Relaxed structures: InAlAsP

A uniaxial stress strained InAlAsP along [100]. Positive strain is tensile. Indices refer to the conventional cell of the ordered crystal (Pmm2). On the tetragonal axes of the simpler crystal in which As and P aren't told apart, [100] is of the type <100>. The atoms and the rest of the lattice relaxed, so that the only stress is the imposed one.

InAlAsP (Pmm2), -2% uniaxial strain along [100], relaxed in PBE (VASP):
{"group": "Pmm2", "cell": {"a": 4.025, "b": 4.139, "c": 5.903}, "sites": [["Al", "1d", 0.5, 0.5, 0.007], ["As", "1c", 0.5, 0, 0.7743], ["In", "1a", 0, 0, 0.489], ["P", "1b", 0, 0.5, 0.2297]]}

InAlAsP (Pmm2), -1% uniaxial strain along [100], relaxed in PBE (VASP):
{"group": "Pmm2", "cell": {"a": 4.066, "b": 4.138, "c": 5.875}, "sites": [["Al", "1d", 0.5, 0.5, 0.0077], ["As", "1c", 0.5, 0, 0.7736], ["In", "1a", 0, 0, 0.4899], ["P", "1b", 0, 0.5, 0.2288]]}

InAlAsP (Pmm2), +1% uniaxial strain along [100], relaxed in PBE (VASP):
{"group": "Pmm2", "cell": {"a": 4.136, "b": 4.149, "c": 5.817}, "sites": [["Al", "1d", 0.5, 0.5, 0.9908], ["As", "1b", 0, 0.5, 0.2277], ["In", "1a", 0, 0, 0.5085], ["P", "1c", 0.5, 0, 0.7729]]}

InAlAsP (Pmm2), +2% uniaxial strain along [100], relaxed in PBE (VASP):
{"group": "Pmm2", "cell": {"a": 4.136, "b": 4.19, "c": 5.787}, "sites": [["Al", "1d", 0.5, 0.5, 0.9901], ["As", "1b", 0, 0.5, 0.2284], ["In", "1a", 0, 0, 0.5077], ["P", "1c", 0.5, 0, 0.7738]]}

InAlAsP (Pmm2), +2% uniaxial strain along [100], other dimensions held, relaxed in PBE (VASP):
{"group": "Pmm2", "cell": {"a": 4.137, "b": 4.19, "c": 5.846}, "sites": [["Al", "1d", 0.5, 0.5, 0.9903], ["As", "1b", 0, 0.5, 0.2286], ["In", "1a", 0, 0, 0.5077], ["P", "1c", 0.5, 0, 0.7734]]}
